Relaxed structures from a DFT study of C on Al's site in MgAl2O4 (Fd-3m)

They can include metastable forms and reference structures, such as a clean host or a free molecule. Learned potentials proposed many of the starting structures, and made any amorphous part.

A periodic cell (Al23CMg12O48, charge +1), relaxed in HSE06:
84
Lattice="-8.0847 -4.0424 4.0424 -4.0424 4.0424 8.0847 -4.0424 8.0847 -4.0424" pbc="T T T"
Al -4.032 6.233 -2.089
O -5.927 6.224 -1.937
O -4.168 6.158 -0.158
O -9.949 3.95 -0.119
O -5.971 7.982 -0.115
Al -2.001 2.038 -0.014
Al -8.095 4.036 -0.024
O -7.97 5.93 0.006
Al -6.057 6.077 -0.04
O -3.919 1.92 0.092
O -6.186 4.186 0.114
Mg -7.074 0.993 0.99
Mg -11.096 5.039 0.987
Mg -7.094 9.112 1.014
Al -8.081 6.138 1.836
O -3.926 0.137 1.887
O -2.139 1.945 1.892
O -7.997 4.236 1.94
O -6.209 5.99 1.898
O -8.258 7.908 1.9
Al -2.029 0.054 2.014
O -10.269 1.852 1.994
Al -4.043 2.052 2.007
Al -6.074 4.086 2.023
O -5.965 2.17 2.097
O -4.162 3.963 2.111
O -8.102 -0.121 2.165
O -12.239 4.031 2.18
O -9.986 6.181 2.211
Mg -5.045 -0.984 2.98
Mg -9.077 3.002 3.007
Mg -5.066 7.084 3.043
O -8.171 -1.908 3.941
O -9.98 -0.108 3.899
O -4.162 2.158 3.903
O -5.961 3.959 3.919
Al -8.064 -0.006 4.04
Al -6.06 2.045 4.005
Al -4.025 4.06 4.026
Al -10.258 5.901 4.003
O -6.183 0.122 4.077
Al -12.184 4.013 4.064
O -10.215 4.105 4.138
O -7.96 1.908 4.159
O -12.05 5.952 4.155
O -8.237 6.396 4.22
O -9.775 7.933 4.206
O -5.942 8.256 4.227
O -7.913 10.224 4.226
C -8.661 7.512 4.707
Mg -11.108 1.018 5.018
Mg -6.994 5.034 5.126
Mg -11.142 9.17 5.114
O -8.175 8.01 5.77
Al -5.98 0.016 5.898
O -6.137 1.896 5.947
O -12.013 4.127 5.934
O -3.918 4.16 5.934
O -10.237 5.908 5.919
O -7.886 0.094 5.982
Al -8.05 2.014 6.059
Al -10.106 3.996 6.064
Al -12.155 6.046 6.087
O -12.212 7.952 6.135
Al -14.134 8.072 6.058
O -9.966 2.108 6.163
O -8.185 3.931 6.156
O -14.033 6.167 6.173
O -5.905 6.201 6.167
Mg -9.099 -0.998 7.052
Mg -5.018 3.034 7.078
Mg -9.247 6.949 7.212
O -8.166 2.132 7.957
O -9.973 3.93 7.955
O -12.186 6.212 7.975
Al -10.094 2.006 8.072
Al -8.063 4.047 8.072
Al -14.203 6.011 8.072
O -10.203 0.106 8.181
O -11.993 1.914 8.185
O -6.167 4.179 8.176
O -10.182 1.897 9.975
Al -13.973 4.049 10.043
Al -12.077 2.008 10.105

A periodic cell (Al23CMg12O48, net moment 1 μB), relaxed in HSE06:
84
Lattice="-8.0847 -4.0424 4.0424 -4.0424 4.0424 8.0847 -4.0424 8.0847 -4.0424" pbc="T T T"
Al -4.04 6.163 -2.101
O -5.938 6.205 -1.932
O -4.166 6.146 -0.156
O -9.942 3.961 -0.119
O -5.959 7.976 -0.112
Al -2.017 2.032 -0.01
Al -8.082 4.043 -0.013
O -7.958 5.922 0.042
Al -6.06 6.069 -0.023
O -3.935 1.92 0.101
O -6.169 4.166 0.118
Mg -7.09 0.996 0.995
Mg -11.105 5.028 0.996
Mg -7.081 9.108 1.018
O -3.932 0.13 1.903
O -2.144 1.935 1.902
O -6.189 5.973 1.909
Al -8.08 6.135 1.921
O -8.257 7.908 1.863
Al -2.024 0.034 2.02
O -10.262 1.864 1.986
Al -4.051 2.042 2.016
Al -6.072 4.069 2.027
O -7.983 4.216 1.953
O -5.969 2.154 2.118
O -4.161 3.953 2.124
O -8.133 -0.123 2.171
O -12.244 4.003 2.177
O -10 6.163 2.192
Mg -5.041 -0.992 3.028
Mg -9.088 3.007 3.015
Mg -5.056 7.081 3.037
O -8.192 -1.915 3.945
O -10.007 -0.115 3.901
O -4.16 2.153 3.917
O -5.964 3.951 3.934
Al -8.076 -0.007 4.045
Al -6.065 2.03 4.027
Al -4.032 4.055 4.038
Al -10.192 5.967 4.04
O -6.2 0.12 4.107
Al -12.154 4.023 4.05
O -10.208 4.123 4.149
O -8.251 6.334 4.111
O -9.834 7.915 4.103
O -7.974 1.909 4.168
O -12.029 5.954 4.162
O -5.906 8.267 4.212
O -7.904 10.265 4.211
C -8.491 7.677 4.451
Mg -11.114 1.016 5.03
Mg -7.047 5.061 5.088
Mg -11.105 9.126 5.077
O -8.144 8.033 5.739
O -12.011 4.126 5.933
O -3.919 4.166 5.94
Al -5.985 0.004 5.976
O -7.914 0.098 5.989
O -6.153 1.901 5.957
O -10.236 5.908 5.951
Al -8.061 2.014 6.068
Al -10.108 4.01 6.069
Al -12.141 6.053 6.085
O -12.21 7.963 6.141
Al -14.13 8.081 6.067
O -9.975 2.111 6.171
O -8.189 3.931 6.168
O -14.025 6.179 6.167
O -5.929 6.188 6.166
Mg -9.096 -1.013 7.067
Mg -5.032 3.045 7.073
Mg -9.174 7.013 7.121
O -8.171 2.129 7.97
O -9.983 3.923 7.969
O -12.194 6.22 7.978
Al -10.094 2.009 8.084
Al -8.076 4.046 8.084
Al -14.193 6.022 8.071
O -10.204 0.108 8.189
O -11.996 1.91 8.189
O -6.181 4.174 8.186
O -10.19 1.908 9.989
Al -14.045 4.044 10.029
Al -12.094 2.018 10.109

A periodic cell (Al23CMg12O48, charge -1), relaxed in HSE06:
84
Lattice="-8.0847 -4.0424 4.0424 -4.0424 4.0424 8.0847 -4.0424 8.0847 -4.0424" pbc="T T T"
Al -4.011 6.062 -2.081
O -5.921 6.21 -1.961
Al -2.1 4.022 -1.931
O -3.839 4.308 -1.776
O -5.955 8.009 -0.156
O -9.949 4.087 -0.132
Al -6.003 6.071 -0.098
O -4.116 6.283 -0.127
Al -1.992 2.023 0.038
Al -8.043 4.093 -0.047
O -6.165 4.127 0.035
O -7.917 5.955 -0.012
O -3.929 1.914 0.103
Mg -7.06 9.173 0.943
Mg -7.123 1.05 1.004
Mg -11.083 5.122 1.051
O -6.072 5.954 1.738
O -8.313 8.018 1.683
O -10.095 1.887 1.823
Al -8.007 6.24 1.847
O -3.934 0.142 1.906
O -2.125 1.936 1.914
Al -6.062 4.074 1.947
O -7.942 4.238 1.876
Al -1.998 0.025 2.006
Al -4.05 2.053 1.991
O -8.264 -0.113 2.071
O -5.971 2.172 2.098
O -12.212 3.999 2.133
O -4.152 3.963 2.093
Al -10.068 8.136 2.055
O -9.889 6.143 2.2
Mg -5.008 6.989 2.93
Mg -9.095 3.123 2.992
Mg -5.051 -0.946 3.055
C -7.501 6.81 3.75
O -8.155 -1.888 3.942
O -4.171 2.194 3.885
O -5.96 3.99 3.887
O -10.223 7.952 3.857
O -9.939 -0.114 3.99
Al -8.09 0.038 4.025
Al -6.088 2.05 4.008
Al -12.139 4.084 4.019
Al -4.044 4.07 4.011
O -6.257 0.172 4.062
O -8.008 1.981 4.13
Al -10.191 6.164 4.079
O -6.499 7.561 4.139
O -10.212 4.22 4.171
O -12.09 5.957 4.161
O -7.868 10.22 4.202
O -8.247 6.295 4.661
Mg -11.143 1.027 4.968
Mg -11.105 9.117 5.034
Mg -6.941 4.887 5.261
O -7.98 0.151 5.907
O -6.204 1.989 5.919
O -3.939 4.178 5.934
O -12.062 4.18 5.96
O -10.326 5.97 5.996
Al -8.117 2.031 6.052
Al -10.147 4.073 6.065
Al -12.183 6.085 6.07
O -12.259 7.993 6.141
O -10.041 2.15 6.163
O -8.247 3.926 6.21
O -14.08 6.222 6.204
O -5.926 6.143 6.265
Mg -9.056 7.059 6.975
Mg -9.073 -0.952 7.055
Mg -5.018 3.006 7.094
O -8.225 2.153 7.976
O -10.033 3.959 7.982
O -12.313 6.196 7.966
Al -10.12 2.056 8.073
Al -8.105 4.055 8.106
Al -14.205 6.325 8.096
O -10.223 0.139 8.179
O -12.023 1.924 8.188
O -6.178 4.158 8.186
O -10.221 1.962 9.979
Al -10.103 0.071 10.077
Al -12.124 2.042 10.119

A periodic cell (Al23CMg12O48, charge +1), relaxed in DD-RSH-CAM:
84
Lattice="-8.0847 -4.0424 4.0424 -4.0424 4.0424 8.0847 -4.0424 8.0847 -4.0424" pbc="T T T"
Al -4.028 6.251 -2.086
O -5.921 6.232 -1.934
O -4.174 6.17 -0.159
O -9.938 3.952 -0.125
O -5.967 7.98 -0.122
Al -1.997 2.039 -0.013
Al -8.09 4.036 -0.03
O -7.966 5.924 -0.005
Al -6.056 6.077 -0.042
O -3.916 1.915 0.098
O -6.185 4.189 0.114
Mg -7.078 0.994 0.989
Mg -11.1 5.033 0.984
Mg -7.092 9.111 1.009
Al -8.082 6.133 1.81
O -3.921 0.141 1.884
O -2.144 1.942 1.89
O -7.995 4.238 1.93
O -6.213 5.987 1.892
O -8.269 7.895 1.869
Al -2.029 0.057 2.013
O -10.273 1.852 1.999
Al -4.044 2.056 2.007
Al -6.076 4.087 2.02
O -5.963 2.174 2.097
O -4.166 3.965 2.112
O -8.101 -0.123 2.171
O -12.241 4.031 2.188
O -9.982 6.18 2.215
Mg -5.046 -0.982 2.976
Mg -9.077 3.008 3.014
Mg -5.065 7.085 3.045
O -8.171 -1.906 3.934
O -9.974 -0.113 3.895
O -4.164 2.162 3.898
O -5.961 3.961 3.916
Al -8.065 -0.005 4.036
Al -6.058 2.052 3.999
Al -4.025 4.059 4.023
Al -10.262 5.897 4.006
O -6.193 0.127 4.071
Al -12.188 4.018 4.068
O -10.22 4.11 4.145
O -7.953 1.908 4.162
O -12.046 5.947 4.16
O -8.26 6.39 4.248
O -9.779 7.908 4.234
O -5.92 8.269 4.236
O -7.899 10.253 4.237
C -8.68 7.493 4.733
Mg -11.107 1.02 5.013
Mg -6.989 5.033 5.138
Mg -11.141 9.171 5.126
O -8.189 7.994 5.774
Al -5.983 0.012 5.875
O -6.14 1.888 5.938
O -12.015 4.126 5.93
O -3.914 4.163 5.929
O -10.248 5.896 5.926
O -7.882 0.098 5.971
Al -8.051 2.013 6.06
Al -10.108 3.995 6.069
Al -12.155 6.042 6.088
O -12.219 7.946 6.137
Al -14.135 8.072 6.056
O -9.965 2.112 6.165
O -8.184 3.926 6.163
O -14.029 6.171 6.178
O -5.898 6.208 6.171
Mg -9.095 -0.998 7.05
Mg -5.016 3.034 7.078
Mg -9.253 6.938 7.22
O -8.165 2.132 7.958
O -9.971 3.926 7.955
O -12.185 6.222 7.968
Al -10.092 2.005 8.071
Al -8.063 4.045 8.074
Al -14.2 6.015 8.074
O -10.206 0.109 8.182
O -11.988 1.908 8.187
O -6.17 4.185 8.177
O -10.185 1.895 9.968
Al -13.956 4.056 10.043
Al -12.074 2.007 10.103

A periodic cell (Al23CMg12O48, net moment 1 μB), relaxed in DD-RSH-CAM:
84
Lattice="-8.0847 -4.0424 4.0424 -4.0424 4.0424 8.0847 -4.0424 8.0847 -4.0424" pbc="T T T"
Al -4.036 6.188 -2.096
O -5.93 6.218 -1.933
O -4.173 6.16 -0.155
O -9.93 3.966 -0.124
O -5.958 7.974 -0.117
Al -2.015 2.035 -0.012
Al -8.078 4.042 -0.024
O -7.952 5.914 0.029
Al -6.057 6.069 -0.027
O -3.933 1.916 0.103
O -6.169 4.171 0.117
Mg -7.089 0.998 0.994
Mg -11.108 5.021 0.993
Mg -7.086 9.106 1.012
O -8.273 7.892 1.829
O -3.928 0.135 1.899
O -2.147 1.936 1.899
O -7.982 4.217 1.939
O -6.2 5.975 1.903
Al -8.086 6.127 1.888
Al -2.027 0.041 2.021
O -10.266 1.859 1.995
Al -4.051 2.047 2.012
Al -6.075 4.074 2.024
O -5.965 2.161 2.121
O -4.165 3.954 2.126
O -8.129 -0.125 2.178
O -12.249 4.007 2.188
O -9.998 6.164 2.189
Mg -5.042 -0.992 3.021
Mg -9.09 3.016 3.024
Mg -5.057 7.082 3.044
O -8.191 -1.914 3.942
O -9.994 -0.12 3.902
O -4.166 2.16 3.909
O -5.962 3.952 3.929
Al -8.073 -0.006 4.042
Al -6.066 2.035 4.023
Al -4.032 4.056 4.036
Al -10.198 5.961 4.042
O -6.208 0.123 4.099
Al -12.162 4.026 4.058
O -8.28 6.328 4.14
O -9.839 7.886 4.129
O -7.969 1.91 4.171
O -10.218 4.127 4.155
O -12.028 5.946 4.167
O -5.878 8.285 4.228
O -7.882 10.299 4.228
C -8.52 7.647 4.478
Mg -11.115 1.017 5.025
Mg -7.045 5.062 5.099
Mg -11.101 9.125 5.086
O -8.168 8.011 5.735
Al -5.992 -0.002 5.947
O -12.015 4.125 5.932
O -3.911 4.169 5.936
O -7.911 0.101 5.978
O -6.15 1.894 5.95
O -10.251 5.893 5.958
Al -8.058 2.013 6.068
Al -10.111 4.008 6.071
Al -12.142 6.051 6.087
O -12.213 7.957 6.139
Al -14.125 8.079 6.067
O -9.972 2.115 6.174
O -8.189 3.925 6.175
O -14.025 6.177 6.175
O -5.916 6.195 6.166
Mg -9.091 -1.011 7.068
Mg -5.025 3.045 7.076
Mg -9.183 7.002 7.122
O -8.17 2.129 7.968
O -9.98 3.918 7.967
O -12.189 6.229 7.973
Al -10.092 2.008 8.083
Al -8.074 4.045 8.084
Al -14.185 6.028 8.077
O -10.207 0.112 8.191
O -11.99 1.906 8.195
O -6.181 4.181 8.188
O -10.192 1.901 9.982
Al -14.021 4.048 10.034
Al -12.088 2.015 10.11

A periodic cell (Al23CMg12O48, charge -1), relaxed in DD-RSH-CAM:
84
Lattice="-8.0847 -4.0424 4.0424 -4.0424 4.0424 8.0847 -4.0424 8.0847 -4.0424" pbc="T T T"
Al -4.01 6.067 -2.074
O -5.917 6.21 -1.958
Al -2.099 4.016 -1.924
O -3.832 4.312 -1.785
O -5.954 8.003 -0.155
O -9.938 4.092 -0.135
Al -8.037 4.098 -0.054
Al -6.001 6.072 -0.098
O -4.119 6.284 -0.125
Al -1.989 2.024 0.042
O -6.166 4.133 0.033
O -7.913 5.951 -0.013
O -3.925 1.912 0.111
Mg -7.068 9.169 0.943
Mg -7.126 1.049 1.004
Mg -11.087 5.116 1.05
O -6.077 5.95 1.73
O -8.332 8.01 1.658
O -10.096 1.882 1.814
Al -8.015 6.241 1.833
O -3.931 0.149 1.903
O -2.129 1.935 1.909
Al -6.062 4.075 1.944
O -7.934 4.236 1.863
Al -1.995 0.025 2.014
Al -4.052 2.057 1.994
O -8.272 -0.118 2.074
O -5.971 2.178 2.101
O -12.216 4.004 2.149
O -4.156 3.964 2.095
O -9.893 6.146 2.203
Mg -5.005 6.972 2.923
Mg -9.089 3.126 2.992
Mg -5.051 -0.942 3.055
C -7.511 6.786 3.746
O -10.238 7.937 3.84
O -8.156 -1.883 3.944
O -4.172 2.201 3.881
O -5.956 3.986 3.892
O -9.936 -0.113 3.984
Al -8.091 0.039 4.027
Al -6.088 2.051 4.009
Al -12.143 4.083 4.025
Al -4.045 4.071 4.011
O -6.269 0.18 4.053
O -8.005 1.985 4.134
Al -10.204 6.155 4.081
O -6.506 7.505 4.134
O -10.22 4.218 4.176
O -12.091 5.948 4.17
O -7.855 10.26 4.219
O -8.245 6.272 4.645
Mg -11.136 1.029 4.973
Mg -11.106 9.113 5.026
Mg -6.937 4.889 5.273
O -7.985 0.157 5.899
O -6.203 1.985 5.922
O -3.933 4.187 5.931
O -12.059 4.182 5.963
O -10.324 5.97 5.993
Al -6.034 0.051 6.086
Al -8.116 2.032 6.052
Al -10.146 4.075 6.065
Al -12.18 6.085 6.072
O -12.26 7.992 6.142
O -10.034 2.158 6.17
O -8.245 3.921 6.218
O -14.077 6.229 6.206
O -5.92 6.141 6.28
Mg -9.052 7.065 6.981
Mg -9.069 -0.954 7.059
Mg -5.015 3.017 7.096
O -8.229 2.157 7.974
O -10.028 3.958 7.977
O -12.309 6.208 7.959
Al -10.12 2.059 8.074
Al -8.104 4.055 8.108
Al -14.195 6.348 8.096
O -10.225 0.144 8.184
O -12.017 1.919 8.191
O -6.18 4.164 8.199
O -10.224 1.958 9.975
Al -10.099 0.073 10.075
Al -12.123 2.045 10.123

A periodic cell (Al23CMg12O48, atomic moments summing to 0.7 μB), relaxed in r2SCAN:
84
Lattice="-8.0847 -4.0424 4.0424 -4.0424 4.0424 8.0847 -4.0424 8.0847 -4.0424" pbc="T T T"
Al -4.045 6.148 -2.099
O -5.93 6.163 -1.943
O -4.138 6.13 -0.174
O -9.959 3.983 -0.113
O -5.956 7.945 -0.119
Al -2.008 2.014 0.021
Al -8.079 4.035 -0.015
O -7.953 5.909 0.026
Al -6.056 6.043 -0.044
O -3.927 1.926 0.106
O -6.164 4.124 0.086
Mg -7.068 1.027 1.014
Mg -11.113 5.055 1.014
Mg -7.084 9.093 0.993
O -3.933 0.125 1.911
O -10.208 1.854 1.915
O -2.129 1.924 1.919
O -7.968 4.182 1.918
O -6.175 5.955 1.871
Al -8.085 6.131 1.905
O -8.26 7.913 1.86
Al -2.026 0.012 2.026
Al -4.041 2.039 2.022
Al -6.068 4.054 2.013
O -8.183 -0.108 2.122
Al -10.022 0.001 2.102
O -5.955 2.151 2.124
O -4.155 3.954 2.122
Al -10.057 8.107 2.067
O -12.238 3.981 2.166
O -9.949 6.097 2.176
Mg -9.109 3.057 3.02
Mg -5.069 7.033 3.009
Mg -5.046 -0.984 3.051
O -8.185 -1.902 3.941
O -10 -0.109 3.941
O -4.151 2.154 3.921
O -5.951 3.948 3.922
O -10.264 7.915 3.864
Al -6.071 2.023 4.039
Al -12.143 4.035 4.045
Al -4.036 4.051 4.035
Al -10.217 6.134 4.041
Al -8.064 0.009 4.061
O -6.211 0.127 4.119
O -7.991 1.937 4.139
O -8.037 6.377 4.095
O -10.207 4.186 4.164
O -12.098 5.907 4.171
O -6.334 8.013 4.206
O -7.913 10.256 4.213
C -7.689 7.673 4.437
Mg -11.131 9.093 5.043
Mg -11.112 1.021 5.055
Mg -7.01 5.003 5.116
O -7.92 8.017 5.793
O -8.003 0.131 5.915
O -6.184 1.937 5.941
O -3.931 4.162 5.946
O -12.036 4.125 5.962
O -10.257 5.952 5.951
Al -8.087 2.026 6.058
Al -10.11 4.052 6.062
Al -12.171 6.044 6.067
O -10.003 2.146 6.17
O -8.204 3.95 6.174
O -14.071 6.164 6.195
O -5.924 6.172 6.202
O -12.247 7.946 6.17
Mg -9.072 -0.985 7.078
Mg -5.055 3.025 7.077
Mg -9.117 7.03 7.055
O -8.205 2.151 7.974
O -10.005 3.954 7.975
O -12.301 6.132 7.986
Al -10.103 2.042 8.083
Al -8.092 4.05 8.087
Al -14.225 6.151 8.08
O -10.213 0.128 8.193
O -12.017 1.927 8.198
O -6.184 4.165 8.199
O -10.207 1.926 9.993
Al -10.102 0.013 10.1
Al -12.106 2.014 10.117
